Relaxed structures: MgTe

In MgTe at 3 GPa, every Mg atom was replaced by Mn, Zn or Cd. Each began in the structure of MgTe, and the atoms and the lattice relaxed at 3 GPa within its symmetry.

MnTe (F-43m), at 3 GPa, spin-polarized, relaxed in PBE (VASP):
{"group": "F-43m", "cell": {"a": 6.209}, "sites": [["Mn", "4a", 0, 0, 0], ["Te", "4d", 0.25, 0.25, 0.75]]}

ZnTe (F-43m), at 3 GPa, relaxed in PBE (VASP):
{"group": "F-43m", "cell": {"a": 6.06}, "sites": [["Te", "4d", 0.25, 0.25, 0.75], ["Zn", "4a", 0, 0, 0]]}

CdTe (F-43m), at 3 GPa, relaxed in PBE (VASP):
{"group": "F-43m", "cell": {"a": 6.468}, "sites": [["Cd", "4a", 0, 0, 0], ["Te", "4d", 0.25, 0.25, 0.75]]}
